Nb4CN3 (P2/m)

The starting structure is that of NbN (P6_3/mmc), with 1/4 of the N replaced by C in one ordered arrangement.

The DFT code relaxed the cell in r2SCAN, with the DFT code's soft PAW datasets, plane waves to 500 eV, Gaussian smearing of 0.1 eV. A copy was also relaxed with the hybrid HSE06 and PBEsol.

Computing times, on virtual CPUs of a shared AMD EPYC server
Method | k-points | One run
r2SCAN | 7×12×7 | 70 s on 1 CPU
PBEsol | 7×12×7 | 46 s on 1 CPU
r2SCAN+SOC | 7×12×7 | 85 s on 2 CPUs
HSE06 | 6×10×6 | 69 s on 4 CPUs
HSE12 | 6×10×6 | 78 s on 4 CPUs
PBEsol+DMFT (w2dynamics) | 12×8×6 | not given
One run is the wall time to compute the 8-atom cell from scratch, at fixed geometry with those k-points, plus any analysis of its bands, orbitals and charges, which differs between methods. DMFT's k-points and times are for primitive cells, which can have fewer atoms, and one run covers its bands and all the iterations of its loop.

The formation energy's elemental references include diamond-cubic C. The resistivity is only the part that phonons cause in a perfect, ordered crystal, by the Boltzmann equation with harmonic phonons and no thermal expansion. In tests, half of 74 compounds measured 1.1 to 2 times r2SCAN's value, or 1.2 to 2.1 times PBEsol's, in part from their defects. A quarter measured more, carbides often several times as much, and a few about a third less than was computed. The mean over directions is the inverse of the mean conductivity, and is near a polycrystal's value. HSE06 tends to make a metal's bands too wide and its moments too large, so a GGA is often nearer to measurement.

{"space_group": "P2/m (No. 10)", "abc_angstrom": [5.195, 3.004, 5.52], "angles": [90, 90.02, 90], "sites": [["C", "1e", 0.5, 0.5, 0], ["N", "1c", 0, 0, 0.5], ["N", "1a", 0, 0, 0], ["N", "1h", 0.5, 0.5, 0.5], ["Nb", "2n", 0.167, 0.5, 0.2497], ["Nb", "2m", 0.6657, 0, 0.2458]]}

Property | r2SCAN | HSE06 | PBEsol
Formation energy (eV/atom) | −1.150 | −1.110 | −1.148
Volume per atom (Å³) | 10.77 | 10.55 | 10.55
Resistivity from phonons at 300 K (mean over directions), in μΩ cm | 23.0 | n/a | 17.9
Bulk modulus (GPa) | n/a | n/a | 334

It has no band gap in r2SCAN, and the states at the Fermi level are mainly Nb d. It has none in HSE06 or HSE12 either. Dynamical mean-field theory (PBEsol+DMFT in w2dynamics; U = 3.1 eV and J = 0.48 eV on Nb d; a static U of 6 eV on N p) describes the paramagnet at 600 K. Such results depend on U and J, and some true Mott insulators stay metals. The paramagnet is a Fermi liquid. It has a mass enhancement of 1.1 and no large unscreened d moment.

At 0 K, r2SCAN finds no imaginary vibration in a supercell of 128 atoms.